PdNi3Si2 (P4mm)

This crystal was modelled from PtNi3Si2 (P4mm) by replacing Pt by Pd.

Our DFT code relaxed the cell in r2SCAN, with our DFT code's soft PAW datasets, plane waves to 500 eV, Gaussian smearing of 0.1 eV. A copy was also relaxed with the hybrid HSE06 (our DFT code).

Computing times, on virtual CPUs of a shared AMD EPYC server
Method | k-points | One run
r2SCAN (our DFT code) | 10×10×6 | 64 s on 1 CPU
MS2 (VASP) | 10×10×6 | not given
mBEEF (VASP) | 10×10×6 | not given
HSE06 (our DFT code) | 8×8×5 | 92 s on 2 CPUs
One run is the wall time to compute the 6-atom cell from scratch, at fixed geometry with those k-points, plus any analysis of its bands, orbitals and charges, which differs between methods.

The properties listed below are for a state with no moment on Ni. The plasma energy is the unscreened one, from the bands' slopes on the Fermi surface, which was sampled on a fine grid of its own, and not on the k-mesh. It is not the plasmon's energy, which is shifted by transitions between bands. Among metals that have been measured, Drude fits to optical data mostly come within 10% of such values for simple and noble metals. They are up to about 40% lower for transition metals and their compounds, and lower still for strongly correlated ones. The mean over directions is a root mean square. The resistivity is only the part that phonons cause in a perfect, ordered crystal, by the Boltzmann equation with harmonic phonons and no thermal expansion. In tests, half of 74 compounds measured 1.1 to 2 times r2SCAN's value, or 1.2 to 2.1 times PBEsol's, in part from their defects. A quarter measured more, carbides often several times as much, and a few about a third less than was computed. The mean over directions is the inverse of the mean conductivity, and is near a polycrystal's value. HSE06 tends to make a metal's bands too wide and its moments too large, so a GGA is often nearer to measurement.

The crystal is tetragonal (P4mm). Its primitive cell in extended XYZ format, in Å:
6
Lattice="3.4738 0 0 0 3.4738 0 0 0 5.9437" pbc="T T T"
Si 0 0 3.649
Si 1.737 1.737 0.684
Ni 0 0 0.012
Ni 1.737 0 2.127
Ni 0 1.737 2.127
Pd 1.737 1.737 4.33

At 0 K, r2SCAN finds no imaginary vibration in a supercell of 192 atoms.

Property | r2SCAN | HSE06
Formation energy (eV/atom) | −0.535 | −0.627
Volume per atom (Å³) | 11.95 | 11.85
Resistivity from phonons at 300 K (mean over directions), in μΩ cm | 12.9 | n/a
Drude plasma energy (mean over directions), in eV | 3.53 | n/a

It has no band gap in r2SCAN. It has none in HSE06 either.